Computed properties of TiSn3Te8 (R-3m)

This crystal was built from TiSn3S8 (R-3m; itself made from SnS2 by substitution) by replacing S by Te.

How was it computed?
VASP relaxed the cell in r2SCAN, with PBE PAW potentials (Ti_sv, Sn_d, Te), a 450 eV cutoff, Gaussian smearing of 0.1 eV. That geometry also served for vdW-DF-cx (VASP). A copy was also relaxed with PBEsol (GPAW) and the machine-learned potential SevenNet-0.

Computing times, on virtual CPUs of a shared Intel Xeon server
Method | k-points | One run
r2SCAN (VASP) | 6×6×6 | not given
r2SCAN (GPAW) | 6×6×6 | 6.7 min on 8 CPUs
PBEsol (GPAW) | 6×6×6 | 2.8 min on 6 CPUs
vdW-DF-cx (VASP) | 6×6×6 | not given
LAK (VASP) | 6×6×6 | not given
HSEsol (VASP) | 3×3×3 | not given
SevenNet-0 | n/a | under 1 s on 1 CPU
One run is the wall time to compute the 12-atom cell from scratch, at fixed geometry with those k-points, plus any analysis of its bands, orbitals and charges, which differs between methods.

The density of states is a broadened average over interpolated bands, and can be 20% or more from the value at the Fermi level itself.

Where are the atoms?
data_TiSn3Te8
_symmetry_space_group_name_H-M 'R-3m'
_symmetry_Int_Tables_number 166
_cell_length_a 8.302
_cell_length_b 8.302
_cell_length_c 19.737
_cell_angle_alpha 90
_cell_angle_beta 90
_cell_angle_gamma 120
loop_
_atom_site_label
_atom_site_fract_x
_atom_site_fract_y
_atom_site_fract_z
Te1 0 0 0.2437
Te2 0.1691 0.3383 0.0908
Ti1 0 0 0.5
Sn1 0 0.5 0

What does the calculation predict?
Method | Formation energy (eV/atom) | Volume per atom (Å³) | Bulk modulus (GPa) | Density of states within 0.4 eV of E_F (states/eV per atom)
r2SCAN | −0.276 | 32.72 | n/a | 0.65
PBEsol | −0.225 | 29.92 | n/a | 0.64
SevenNet-0 | −0.330 | 33.57 | 12 | n/a
vdW-DF-cx | n/a | n/a | n/a | 0.73

It has no band gap in r2SCAN, and the states at the Fermi level are mainly Te p.

What is known of its stability?
At 0 K, SevenNet-0 finds no imaginary vibration at the zone centre.